Relaxed structures: Sc6GaN7

The amount of Mg in Sc6GaN7 was varied, by putting it in place of one Sc atom (site 1 of 3) in cells of 70, 28 and 14 atoms. In each cell the atoms and the lattice relaxed.

Sc6GaN7 (I4/mmm), relaxed in optB86b-vdW (VASP):
{"group": "I4/mmm", "cell": {"a": 3.162, "c": 31.166}, "sites": [["Ga", "2a", 0, 0, 0], ["N", "2b", 0, 0, 0.5], ["N", "4e", 0, 0, 0.0694], ["N", "4e", 0, 0, 0.2138], ["N", "4e", 0, 0, 0.3582], ["Sc", "4e", 0, 0, 0.1417], ["Sc", "4e", 0, 0, 0.2861], ["Sc", "4e", 0, 0, 0.431]]}

Sc6GaN7 (I4/mmm), relaxed in GAM (VASP):
{"group": "I4/mmm", "cell": {"a": 3.196, "c": 31.516}, "sites": [["Ga", "2a", 0, 0, 0], ["N", "2b", 0, 0, 0.5], ["N", "4e", 0, 0, 0.0694], ["N", "4e", 0, 0, 0.2139], ["N", "4e", 0, 0, 0.3582], ["Sc", "4e", 0, 0, 0.1418], ["Sc", "4e", 0, 0, 0.2861], ["Sc", "4e", 0, 0, 0.431]]}

Sc6GaN7 (I4/mmm), relaxed in r2SCAN+D3(BJ)-ATM+SOC (our DFT code):
{"group": "I4/mmm", "cell": {"a": 3.157, "c": 31.066}, "sites": [["Ga", "2a", 0, 0, 0], ["N", "2b", 0, 0, 0.5], ["N", "4e", 0, 0, 0.0687], ["N", "4e", 0, 0, 0.2137], ["N", "4e", 0, 0, 0.3584], ["Sc", "4e", 0, 0, 0.1414], ["Sc", "4e", 0, 0, 0.2862], ["Sc", "4e", 0, 0, 0.4314]]}

Mg substituting for Sc (site 1 of 3) in Sc6GaN7 (I4/mmm), 3.33% Mg, relaxed in r2SCAN (our DFT code):
{"group": "I4", "cell": {"a": 7.074, "c": 31.116}, "sites": [["Ga", "2a", 0, 0, 0.7995], ["Ga", "8c", 0.0999, 0.2892, 0.2986], ["Mg", "2a", 0, 0, 0.2301], ["N", "2a", 0, 0, 0.0137], ["N", "2a", 0, 0, 0.1575], ["N", "2a", 0, 0, 0.2991], ["N", "2a", 0, 0, 0.4416], ["N", "2a", 0, 0, 0.5864], ["N", "2a", 0, 0, 0.7312], ["N", "2a", 0, 0, 0.8688], ["N", "8c", 0.099, 0.3003, 0.3689], ["N", "8c", 0.1, 0.3005, 0.0863], ["N", "8c", 0.1, 0.2999, 0.9417], ["N", "8c", 0.1001, 0.2999, 0.5138], ["N", "8c", 0.1002, 0.304, 0.2312], ["N", "8c", 0.1011, 0.2998, 0.6585], ["N", "8c", 0.1107, 0.2963, 0.8], ["Sc", "2a", 0, 0, 0.0869], ["Sc", "2a", 0, 0, 0.3683], ["Sc", "2a", 0, 0, 0.514], ["Sc", "2a", 0, 0, 0.6594], ["Sc", "2a", 0, 0, 0.9413], ["Sc", "8c", 0.0994, 0.2984, 0.1597], ["Sc", "8c", 0.0995, 0.3006, 0.868], ["Sc", "8c", 0.0999, 0.3002, 0.5868], ["Sc", "8c", 0.1, 0.2999, 0.014], ["Sc", "8c", 0.1001, 0.3001, 0.4413], ["Sc", "8c", 0.1021, 0.3016, 0.7318]]}

Mg substituting for Sc (site 1 of 3) in Sc6GaN7 (I4/mmm), 3.33% Mg, relaxed in PBEsol (our DFT code):
{"group": "I4", "cell": {"a": 7.026, "c": 30.976}, "sites": [["Ga", "2a", 0, 0, 0.7995], ["Ga", "8c", 0.0998, 0.2933, 0.2986], ["Mg", "2a", 0, 0, 0.23], ["N", "2a", 0, 0, 0.0138], ["N", "2a", 0, 0, 0.1571], ["N", "2a", 0, 0, 0.2991], ["N", "2a", 0, 0, 0.4419], ["N", "2a", 0, 0, 0.5863], ["N", "2a", 0, 0, 0.7305], ["N", "2a", 0, 0, 0.8695], ["N", "8c", 0.0994, 0.3002, 0.3695], ["N", "8c", 0.1, 0.3006, 0.0861], ["N", "8c", 0.1, 0.3, 0.9419], ["N", "8c", 0.1001, 0.2999, 0.5139], ["N", "8c", 0.1008, 0.3044, 0.2307], ["N", "8c", 0.1011, 0.2999, 0.6583], ["N", "8c", 0.106, 0.2975, 0.8001], ["Sc", "2a", 0, 0, 0.0867], ["Sc", "2a", 0, 0, 0.3683], ["Sc", "2a", 0, 0, 0.5141], ["Sc", "2a", 0, 0, 0.659], ["Sc", "2a", 0, 0, 0.9416], ["Sc", "8c", 0.0994, 0.2985, 0.1594], ["Sc", "8c", 0.0996, 0.3004, 0.8685], ["Sc", "8c", 0.0999, 0.3002, 0.5866], ["Sc", "8c", 0.1, 0.2999, 0.4416], ["Sc", "8c", 0.1, 0.2999, 0.0141], ["Sc", "8c", 0.1022, 0.3014, 0.7314]]}

Mg substituting for Sc (site 1 of 3) in Sc6GaN7 (I4/mmm), 3.33% Mg, relaxed in GAM (VASP):
{"group": "I4", "cell": {"a": 7.146, "c": 31.485}, "sites": [["Ga", "2a", 0, 0, 0.7998], ["Ga", "8c", 0.0979, 0.2873, 0.2981], ["Mg", "2a", 0, 0, 0.2293], ["N", "2a", 0, 0, 0.0139], ["N", "2a", 0, 0, 0.1571], ["N", "2a", 0, 0, 0.2992], ["N", "2a", 0, 0, 0.442], ["N", "2a", 0, 0, 0.5864], ["N", "2a", 0, 0, 0.7308], ["N", "2a", 0, 0, 0.8691], ["N", "8c", 0.0986, 0.3006, 0.37], ["N", "8c", 0.0999, 0.3006, 0.0862], ["N", "8c", 0.0999, 0.2996, 0.9421], ["N", "8c", 0.1, 0.3048, 0.2303], ["N", "8c", 0.1, 0.2998, 0.5141], ["N", "8c", 0.1012, 0.2996, 0.6582], ["N", "8c", 0.1146, 0.2972, 0.8], ["Sc", "2a", 0, 0, 0.0868], ["Sc", "2a", 0, 0, 0.3693], ["Sc", "2a", 0, 0, 0.5142], ["Sc", "2a", 0, 0, 0.6589], ["Sc", "2a", 0, 0, 0.9417], ["Sc", "8c", 0.0994, 0.2984, 0.1593], ["Sc", "8c", 0.0999, 0.3012, 0.8684], ["Sc", "8c", 0.0999, 0.3003, 0.5866], ["Sc", "8c", 0.1001, 0.2999, 0.0142], ["Sc", "8c", 0.1003, 0.3004, 0.4417], ["Sc", "8c", 0.1018, 0.3016, 0.7313]]}

Mg substituting for Sc (site 1 of 3) in Sc6GaN7 (I4/mmm), 3.33% Mg, relaxed in r2SCAN+D3(BJ)-ATM+SOC (our DFT code):
{"group": "I4", "cell": {"a": 7.056, "c": 31.045}, "sites": [["Ga", "2a", 0, 0, 0.1995], ["Ga", "8c", 0.1, 0.2903, 0.6986], ["Mg", "2a", 0, 0, 0.6302], ["N", "2a", 0, 0, 0.1311], ["N", "2a", 0, 0, 0.2689], ["N", "2a", 0, 0, 0.4137], ["N", "2a", 0, 0, 0.5575], ["N", "2a", 0, 0, 0.6991], ["N", "2a", 0, 0, 0.8416], ["N", "2a", 0, 0, 0.9864], ["N", "8c", 0.0992, 0.3003, 0.7689], ["N", "8c", 0.1, 0.3005, 0.4863], ["N", "8c", 0.1, 0.2999, 0.3417], ["N", "8c", 0.1001, 0.2999, 0.9138], ["N", "8c", 0.1003, 0.3038, 0.6312], ["N", "8c", 0.101, 0.2998, 0.0585], ["N", "8c", 0.1093, 0.2967, 0.2], ["Sc", "2a", 0, 0, 0.0593], ["Sc", "2a", 0, 0, 0.3413], ["Sc", "2a", 0, 0, 0.4869], ["Sc", "2a", 0, 0, 0.7682], ["Sc", "2a", 0, 0, 0.914], ["Sc", "8c", 0.0994, 0.2984, 0.5597], ["Sc", "8c", 0.0995, 0.3005, 0.268], ["Sc", "8c", 0.0999, 0.3002, 0.9867], ["Sc", "8c", 0.1, 0.2999, 0.414], ["Sc", "8c", 0.1001, 0.3, 0.8413], ["Sc", "8c", 0.1022, 0.3016, 0.1318]]}

Mg substituting for Sc (site 1 of 3) in Sc6GaN7 (I4/mmm), 3.33% Mg, relaxed in HSE06 (our DFT code):
{"group": "I4", "cell": {"a": 7.058, "c": 31.05}, "sites": [["Ga", "2a", 0, 0, 0.7995], ["Ga", "8c", 0.0998, 0.2897, 0.2986], ["Mg", "2a", 0, 0, 0.2303], ["N", "2a", 0, 0, 0.0138], ["N", "2a", 0, 0, 0.1574], ["N", "2a", 0, 0, 0.2992], ["N", "2a", 0, 0, 0.4417], ["N", "2a", 0, 0, 0.5864], ["N", "2a", 0, 0, 0.7312], ["N", "2a", 0, 0, 0.8688], ["N", "8c", 0.0991, 0.3003, 0.3689], ["N", "8c", 0.1, 0.3005, 0.0863], ["N", "8c", 0.1, 0.2999, 0.9418], ["N", "8c", 0.1, 0.2999, 0.5139], ["N", "8c", 0.1005, 0.3044, 0.2312], ["N", "8c", 0.1011, 0.2998, 0.6585], ["N", "8c", 0.11, 0.2968, 0.8], ["Sc", "2a", 0, 0, 0.0868], ["Sc", "2a", 0, 0, 0.3682], ["Sc", "2a", 0, 0, 0.5139], ["Sc", "2a", 0, 0, 0.6594], ["Sc", "2a", 0, 0, 0.9411], ["Sc", "8c", 0.0993, 0.2984, 0.1598], ["Sc", "8c", 0.0996, 0.3006, 0.8679], ["Sc", "8c", 0.1, 0.3002, 0.5867], ["Sc", "8c", 0.1, 0.2999, 0.0139], ["Sc", "8c", 0.1001, 0.3001, 0.4411], ["Sc", "8c", 0.1025, 0.3017, 0.7319]]}

Mg substituting for Sc (site 1 of 3) in Sc6GaN7 (I4/mmm), 8.33% Mg, relaxed in r2SCAN (our DFT code):
28
Lattice="3.1573 3.1573 0 3.1574 -3.1574 0 1.5787 1.5787 -15.5532" pbc="T T T"
Sc 3.157 3.157 -13.475
Sc 3.157 0 -13.441
N 1.579 1.579 -13.4
N 4.736 1.579 -13.398
Sc 1.579 1.579 -11.165
Sc 4.736 1.579 -11.167
N 3.157 0 -11.141
N 3.157 3.157 -11.135
Sc 3.157 0 -8.89
N 1.579 1.579 -8.903
N 4.736 1.579 -8.892
Sc 3.157 3.157 -8.892
N 3.157 0 -6.645
Sc 1.579 1.579 -6.61
Sc 4.736 1.579 -6.622
N 3.157 3.157 -6.645
N 1.579 1.579 -4.436
N 4.736 1.579 -4.381
Sc 3.157 0 -4.328
Sc 3.157 3.157 -4.328
N 3.157 0 -2.14
Mg 1.579 1.579 -2.15
Sc 4.736 1.579 -2.118
N 3.157 3.157 -2.14
Ga 3.157 0 -0.085
Ga 3.157 3.157 -0.085
N 1.579 -1.579 -0.002
N 1.579 1.579 -0.026

Mg substituting for Sc (site 1 of 3) in Sc6GaN7 (I4/mmm), 8.33% Mg, relaxed in PBEsol (our DFT code):
28
Lattice="3.1374 3.1374 0 3.1375 -3.1375 0 1.5687 1.5687 -15.4804" pbc="T T T"
Sc 3.137 0 -13.363
Sc 3.137 3.137 -13.396
N 1.569 1.569 -13.317
N 4.706 1.569 -13.316
N 3.137 0 -11.082
Sc 1.569 1.569 -11.103
Sc 4.706 1.569 -11.105
N 3.137 3.137 -11.076
N 1.569 1.569 -8.861
Sc 3.137 0 -8.846
N 4.706 1.569 -8.848
Sc 3.137 3.137 -8.848
N 3.137 0 -6.619
Sc 1.569 1.569 -6.585
Sc 4.706 1.569 -6.595
N 3.137 3.137 -6.619
N 1.569 1.569 -4.431
N 4.706 1.569 -4.367
Sc 3.137 0 -4.319
Sc 3.137 3.137 -4.319
Mg 1.569 1.569 -2.154
N 3.137 0 -2.147
Sc 4.706 1.569 -2.117
N 3.137 3.137 -2.147
Ga 3.137 0 -0.083
Ga 3.137 3.137 -0.083
N 1.569 -1.569 0.001
N 1.569 1.569 -0.022

Mg substituting for Sc (site 1 of 3) in Sc6GaN7 (I4/mmm), 8.33% Mg, relaxed in GAM (VASP):
28
Lattice="3.1892 3.1892 0 3.1901 -3.1901 0 1.5946 1.5946 -15.7405" pbc="T T T"
Sc 3.19 0 -13.592
Sc 3.189 3.189 -13.63
N 1.595 1.595 -13.538
N 4.784 1.594 -13.536
N 3.19 0 -11.268
Sc 1.595 1.595 -11.292
Sc 4.784 1.594 -11.294
N 3.189 3.189 -11.259
Sc 3.19 0 -8.995
N 1.595 1.595 -9.011
N 4.784 1.594 -8.996
Sc 3.189 3.189 -8.997
N 3.19 0 -6.733
Sc 1.595 1.595 -6.692
Sc 4.784 1.594 -6.704
N 3.189 3.189 -6.732
N 1.595 1.595 -4.504
Sc 3.19 0 -4.387
N 4.784 1.594 -4.438
Sc 3.189 3.189 -4.386
N 3.19 0 -2.183
Mg 1.595 1.595 -2.19
Sc 4.784 1.594 -2.155
N 3.189 3.189 -2.183
Ga 3.19 0 -0.085
Ga 3.189 3.189 -0.085
N 1.595 -1.595 0
N 1.595 1.595 -0.022

Mg substituting for Sc (site 1 of 3) in Sc6GaN7 (I4/mmm), 8.33% Mg, relaxed in r2SCAN+D3(BJ)-ATM+SOC (our DFT code):
28
Lattice="3.1492 3.1492 0 3.1494 -3.1494 0 1.5746 1.5746 -15.5141" pbc="T T T"
Sc 3.149 0 -13.406
N 1.575 1.575 -13.365
N 4.724 1.575 -13.364
Sc 3.149 3.149 -13.44
N 3.149 0 -11.112
Sc 1.575 1.575 -11.137
Sc 4.724 1.575 -11.138
N 3.149 3.149 -11.107
Sc 3.149 0 -8.868
N 1.575 1.575 -8.88
N 4.724 1.575 -8.869
Sc 3.149 3.149 -8.869
N 3.149 0 -6.628
Sc 1.575 1.575 -6.594
Sc 4.724 1.575 -6.606
N 3.149 3.149 -6.628
N 1.575 1.575 -4.424
N 4.724 1.575 -4.37
Sc 3.149 0 -4.319
Sc 3.149 3.149 -4.318
N 3.149 0 -2.135
Mg 1.575 1.575 -2.146
Sc 4.724 1.575 -2.114
N 3.149 3.149 -2.135
Ga 3.149 0 -0.084
Ga 3.149 3.149 -0.084
N 1.575 -1.575 -0.001
N 1.575 1.575 -0.027

Mg substituting for Sc (site 1 of 3) in Sc6GaN7 (I4/mmm), 8.33% Mg, relaxed in HSE06 (our DFT code):
28
Lattice="3.1511 3.1511 0 3.1514 -3.1514 0 1.5756 1.5756 -15.5152" pbc="T T T"
Sc 3.151 0 -13.411
N 1.576 1.576 -13.365
N 4.727 1.575 -13.365
Sc 3.151 3.151 -13.441
N 3.151 0 -11.113
Sc 1.576 1.576 -11.139
Sc 4.727 1.575 -11.14
N 3.151 3.151 -11.108
Sc 3.151 0 -8.867
N 1.576 1.576 -8.884
N 4.727 1.575 -8.873
Sc 3.151 3.151 -8.868
N 3.151 0 -6.632
Sc 1.576 1.576 -6.592
Sc 4.727 1.575 -6.603
N 3.151 3.151 -6.633
N 1.576 1.576 -4.428
N 4.727 1.575 -4.371
Sc 3.151 0 -4.315
Sc 3.151 3.151 -4.314
N 3.151 0 -2.134
Mg 1.576 1.576 -2.142
Sc 4.727 1.575 -2.113
N 3.151 3.151 -2.135
Ga 3.151 0 -0.087
Ga 3.151 3.151 -0.088
N 1.576 -1.576 -0.002
N 1.576 1.576 -0.021

Mg substituting for Sc (site 1 of 3) in Sc6GaN7 (I4/mmm), 16.7% Mg, relaxed in r2SCAN (our DFT code):
14
Lattice="0 -3.154 0 -3.154 0 0 1.577 -1.577 -15.5012" pbc="T T T"
Sc 0 -3.154 -13.423
N -1.577 -1.577 -13.365
N 0 -3.154 -11.108
Sc -1.577 -1.577 -11.128
Sc 0 -3.154 -8.851
N -1.577 -1.577 -8.871
N 0 -3.154 -6.621
Sc -1.577 -1.577 -6.572
N -1.577 -1.577 -4.391
Sc 0 -3.154 -4.273
N 0 -3.154 -2.11
Mg -1.577 -1.577 -2.139
Ga 0 -3.154 -0.123
N -1.577 -1.577 -0.034

Mg substituting for Sc (site 1 of 3) in Sc6GaN7 (I4/mmm), 16.7% Mg, relaxed in PBEsol (our DFT code):
14
Lattice="0 -3.1351 0 -3.1351 0 0 1.5676 -1.5676 -15.4366" pbc="T T T"
Sc 0 -3.135 -13.35
N -1.568 -1.568 -13.284
N 0 -3.135 -11.052
Sc -1.568 -1.568 -11.072
Sc 0 -3.135 -8.814
N -1.568 -1.568 -8.832
N 0 -3.135 -6.599
Sc -1.568 -1.568 -6.554
N -1.568 -1.568 -4.391
Sc 0 -3.135 -4.271
N 0 -3.135 -2.115
Mg -1.568 -1.568 -2.141
Ga 0 -3.135 -0.119
N -1.568 -1.568 -0.026

Mg substituting for Sc (site 1 of 3) in Sc6GaN7 (I4/mmm), 16.7% Mg, relaxed in optB86b-vdW (VASP):
14
Lattice="0 -3.1522 0 -3.1522 0 0 1.5761 -1.5761 -15.5174" pbc="T T T"
Sc 0 -3.152 -13.423
N -1.576 -1.576 -13.356
N 0 -3.152 -11.111
Sc -1.576 -1.576 -11.131
Sc 0 -3.152 -8.859
N -1.576 -1.576 -8.876
N 0 -3.152 -6.63
Sc -1.576 -1.576 -6.586
N -1.576 -1.576 -4.406
Sc 0 -3.152 -4.291
Mg -1.576 -1.576 -2.152
N 0 -3.152 -2.128
Ga 0 -3.152 -0.124
N -1.576 -1.576 -0.031

Mg substituting for Sc (site 1 of 3) in Sc6GaN7 (I4/mmm), 16.7% Mg, relaxed in GAM (VASP):
14
Lattice="0 -3.1829 0 -3.1829 0 0 1.5915 -1.5915 -15.7441" pbc="T T T"
Sc 0 -3.183 -13.626
N -1.591 -1.591 -13.521
Sc -1.591 -1.591 -11.282
N 0 -3.183 -11.249
Sc 0 -3.183 -8.976
N -1.591 -1.591 -8.988
N 0 -3.183 -6.721
Sc -1.591 -1.591 -6.671
N -1.591 -1.591 -4.477
Sc 0 -3.183 -4.357
N 0 -3.183 -2.183
Mg -1.591 -1.591 -2.202
Ga 0 -3.183 -0.175
N -1.591 -1.591 -0.037

Mg substituting for Sc (site 1 of 3) in Sc6GaN7 (I4/mmm), 16.7% Mg, relaxed in r2SCAN+D3(BJ)-ATM+SOC (our DFT code):
14
Lattice="0 -3.1459 0 -3.1459 0 0 1.5729 -1.5729 -15.4598" pbc="T T T"
Sc 0 -3.146 -13.386
N -1.573 -1.573 -13.33
N 0 -3.146 -11.079
Sc -1.573 -1.573 -11.098
Sc 0 -3.146 -8.827
N -1.573 -1.573 -8.848
N 0 -3.146 -6.603
Sc -1.573 -1.573 -6.555
N -1.573 -1.573 -4.379
Sc 0 -3.146 -4.262
N 0 -3.146 -2.105
Mg -1.573 -1.573 -2.134
Ga 0 -3.146 -0.121
N -1.573 -1.573 -0.034

Mg substituting for Sc (site 1 of 3) in Sc6GaN7 (I4/mmm), 16.7% Mg, relaxed in HSE06 (our DFT code):
14
Lattice="0 -3.149 0 -3.149 0 0 1.5745 -1.5745 -15.4534" pbc="T T T"
Sc 0 -3.149 -13.376
N -1.575 -1.575 -13.333
N 0 -3.149 -11.079
Sc -1.575 -1.575 -11.093
Sc 0 -3.149 -8.824
N -1.575 -1.575 -8.847
N 0 -3.149 -6.6
Sc -1.575 -1.575 -6.553
N -1.575 -1.575 -4.376
Sc 0 -3.149 -4.265
N 0 -3.149 -2.094
Mg -1.575 -1.575 -2.133
Ga 0 -3.149 -0.113
N -1.575 -1.575 -0.035
